Yb2CN2Cl2 (C2/m)

Yb2CN2Cl2 was modelled from Eu2CN2Cl2 (C2/m) by replacing Eu by Yb.

Method
Structure relaxed by PBEsol in the program VASP. Also run on that structure: the hybrid HSE06 (VASP). Relaxed separately: r2SCAN (VASP).

Computing times, on virtual CPUs of a shared AMD EPYC server
Method | k-points | One run
PBEsol (VASP) | 7×7×4 | 1.9 min on 1 CPU
r2SCAN (VASP) | 7×7×4 | 90 s on 4 CPUs
HLE17 (VASP) | 7×7×4 | 5.1 min on 1 CPU
DD-r2SCANH (VASP) | 4×4×2 | 2.1 min on 8 CPUs
HSE06 (VASP) | 4×4×3 | 2.7 min on 16 CPUs
HSE06+BSE (VASP) | 6×6×3 | 9.5 min on 16 CPUs
One run is the wall time to compute the 7-atom cell from scratch, at fixed geometry with those k-points, plus any analysis of its bands, orbitals and charges, which differs between methods. One run of DD-r2SCANH (VASP) leaves out the run for its permittivity. Semilocal runs correct the energies, forces and stresses of HSE06 (VASP) for a coarse k-mesh, and a single run's time leaves them out. The time of a method with +BSE in its name includes its semilocal bands and screening, but not the run whose gap it borrows.

The formation energy's elemental references include diamond-cubic C. PBEsol: The 4f electrons are frozen in the core as in Yb2+, so there are no 4f levels or moments; without U the 4f levels lie too near the Fermi level. HSE06: The 4f electrons are frozen in the core as in Yb2+, so there are no 4f levels or moments; an open 4f shell can settle in one of several states. r2SCAN: The 4f electrons are frozen in the core as in Yb2+, so there are no 4f levels or moments; without U the 4f levels lie too near the Fermi level. PBEsol (VASP): With the Yb_2 pseudopotential, volumes can be far from those in all-electron runs with the same functional: YbO's is 5% smaller and YbF2's over 10% smaller, while YbS's is 4% larger. r2SCAN (VASP): With the Yb_2 pseudopotential, volumes can be far from those in all-electron runs with the same functional: YbO's is 5% smaller and YbF2's over 10% smaller, while YbS's is 4% larger. The HSE06 k-mesh is coarse, which can put its gap about 0.05 eV off.

Properties
Band gap (eV): PBEsol gives 4.77, HSE06 gives 6.16, r2SCAN gives 5.33
Formation energy (eV/atom): PBEsol gives −1.776, r2SCAN gives −1.985
Volume per atom (Å³): PBEsol gives 16.80, r2SCAN gives 17.19
Bulk modulus (GPa): PBEsol gives 64, r2SCAN gives 65

In PBEsol the gap is indirect; the valence edge is mainly N p; the conduction edge is mainly Yb d. The machine-learned potential MACE-MPA-0 has no result, as it relaxes the crystal to another structure. Excitons were added by the Bethe-Salpeter equation (HSE06+BSE, in VASP), on r2SCAN bands moved rigidly to the gap of HSE06. In tests, such excitons' binding energies lay 10 to 90% above those of published calculations. The ions are held still. In a polar crystal their screening weakens the real binding, at times severalfold if it is well under 1 eV. The equation's k-mesh and limited bands can put its refractive index 5% off, or 10% near the absorption edge. HSE06's gap is often 1 to 3 eV too narrow in a wide-gap crystal, and about 1 eV in a thin film, which puts the excitons too low by as much, and an index up to 15% too high. In HSE06+BSE, the lowest direct exciton's binding energy is 1.84 eV and the mean refractive index at 589 nm is 1.97. The binding energy counts from the smallest direct gap, and that exciton is dark or weak.

Stability
At 0 K, PBEsol finds no imaginary vibration at the zone centre.

Structure
The crystal is monoclinic (C2/m). Its primitive cell in fractional coordinates:
a, b, c = 4.961, 4.961, 6.723 Å; α, β, γ = 98.16°, 98.16°, 46°
C 0 0 0
N 0.1217 0.1217 0.9422
N 0.8783 0.8783 0.0578
Cl 0.3738 0.3738 0.6487
Cl 0.6262 0.6262 0.3513
Yb 0.3142 0.3142 0.2297
Yb 0.6858 0.6858 0.7703